Relaxed structures: RuRh2

Films of RuRh2 with (001) faces were cut to different thicknesses. Each has the bulk's composition, and bare surfaces. The in-plane lattice was held at the bulk's, and all atoms relaxed.

RuRh2 (I4/mmm), relaxed in r2SCAN+SOC:
{"group": "I4/mmm", "cell": {"a": 2.681, "c": 11.397}, "sites": [["Rh", "4e", 0, 0, 0.3372], ["Ru", "2a", 0, 0, 0]]}

The (001) surface of RuRh2 (I4/mmm), 5.7 Å film, relaxed in r2SCAN:
3
Lattice="2.6808 0 0 0 2.6808 0 0 0 16.697" pbc="T T F"
Rh 0 0 6.561
Ru 1.34 1.34 8.348
Rh 0 0 10.136

The (001) surface of RuRh2 (I4/mmm), 5.7 Å film, relaxed in PBEsol:
3
Lattice="2.6687 0 0 0 2.6687 0 0 0 16.697" pbc="T T F"
Rh 0 0 6.567
Ru 1.334 1.334 8.348
Rh 0 0 10.13

The (001) surface of RuRh2 (I4/mmm), 5.7 Å film, relaxed in r2SCAN+SOC:
3
Lattice="2.6813 0 0 0 2.6813 0 0 0 16.697" pbc="T T F"
Rh 0 0 6.56
Ru 1.341 1.341 8.348
Rh 0 0 10.137

The (001) surface of RuRh2 (I4/mmm), 11.3 Å film, relaxed in r2SCAN:
6
Lattice="2.6808 0 0 0 2.6808 0 0 0 22.3619" pbc="T T F"
Rh 0 0 6.54
Ru 1.34 1.34 8.326
Rh 0 0 10.184
Rh 1.34 1.34 12.177
Ru 0 0 14.036
Rh 1.34 1.34 15.822

The (001) surface of RuRh2 (I4/mmm), 11.3 Å film, relaxed in PBEsol:
6
Lattice="2.6687 0 0 0 2.6687 0 0 0 22.3619" pbc="T T F"
Rh 0 0 6.564
Ru 1.334 1.334 8.341
Rh 0 0 10.194
Rh 1.334 1.334 12.167
Ru 0 0 14.021
Rh 1.334 1.334 15.798

The (001) surface of RuRh2 (I4/mmm), 11.3 Å film, relaxed in r2SCAN+SOC:
6
Lattice="2.6813 0 0 0 2.6813 0 0 0 22.3619" pbc="T T F"
Rh 0 0 6.538
Ru 1.341 1.341 8.325
Rh 0 0 10.185
Rh 1.341 1.341 12.177
Ru 0 0 14.037
Rh 1.341 1.341 15.824

The (001) surface of RuRh2 (I4/mmm), 17.0 Å film, relaxed in r2SCAN:
9
Lattice="2.6808 0 0 0 2.6808 0 0 0 28.0268" pbc="T T F"
Rh 0 0 6.52
Ru 1.34 1.34 8.307
Rh 0 0 10.17
Rh 1.34 1.34 12.159
Ru 0 0 14.013
Rh 1.34 1.34 15.868
Rh 0 0 17.857
Ru 1.34 1.34 19.72
Rh 0 0 21.507

The (001) surface of RuRh2 (I4/mmm), 17.0 Å film, relaxed in PBEsol:
9
Lattice="2.6687 0 0 0 2.6687 0 0 0 28.0268" pbc="T T F"
Rh 0 0 6.558
Ru 1.334 1.334 8.337
Rh 0 0 10.195
Rh 1.334 1.334 12.166
Ru 0 0 14.013
Rh 1.334 1.334 15.861
Rh 0 0 17.832
Ru 1.334 1.334 19.689
Rh 0 0 21.469

The (001) surface of RuRh2 (I4/mmm), 17.0 Å film, relaxed in r2SCAN+SOC:
9
Lattice="2.6813 0 0 0 2.6813 0 0 0 28.0268" pbc="T T F"
Rh 0 0 6.518
Ru 1.341 1.341 8.305
Rh 0 0 10.17
Rh 1.341 1.341 12.158
Ru 0 0 14.013
Rh 1.341 1.341 15.869
Rh 0 0 17.857
Ru 1.341 1.341 19.722
Rh 0 0 21.509

The (001) surface of RuRh2 (I4/mmm), 22.7 Å film, relaxed in r2SCAN:
12
Lattice="2.6808 0 0 0 2.6808 0 0 0 33.6917" pbc="T T F"
Rh 0 0 6.503
Ru 1.34 1.34 8.29
Rh 0 0 10.151
Rh 1.34 1.34 12.142
Ru 0 0 13.994
Rh 1.34 1.34 15.854
Rh 0 0 17.837
Ru 1.34 1.34 19.697
Rh 0 0 21.549
Rh 1.34 1.34 23.541
Ru 0 0 25.402
Rh 1.34 1.34 27.189

The (001) surface of RuRh2 (I4/mmm), 22.7 Å film, relaxed in PBEsol:
12
Lattice="2.6687 0 0 0 2.6687 0 0 0 33.6917" pbc="T T F"
Rh 0 0 6.557
Ru 1.334 1.334 8.335
Rh 0 0 10.191
Rh 1.334 1.334 12.165
Ru 0 0 14.01
Rh 1.334 1.334 15.862
Rh 0 0 17.829
Ru 1.334 1.334 19.682
Rh 0 0 21.527
Rh 1.334 1.334 23.501
Ru 0 0 25.356
Rh 1.334 1.334 27.135

The (001) surface of RuRh2 (I4/mmm), 22.7 Å film, relaxed in r2SCAN+SOC:
12
Lattice="2.6813 0 0 0 2.6813 0 0 0 33.6917" pbc="T T F"
Rh 0 0 6.5
Ru 1.341 1.341 8.287
Rh 0 0 10.15
Rh 1.341 1.341 12.141
Ru 0 0 13.994
Rh 1.341 1.341 15.854
Rh 0 0 17.838
Ru 1.341 1.341 19.698
Rh 0 0 21.551
Rh 1.341 1.341 23.542
Ru 0 0 25.404
Rh 1.341 1.341 27.192
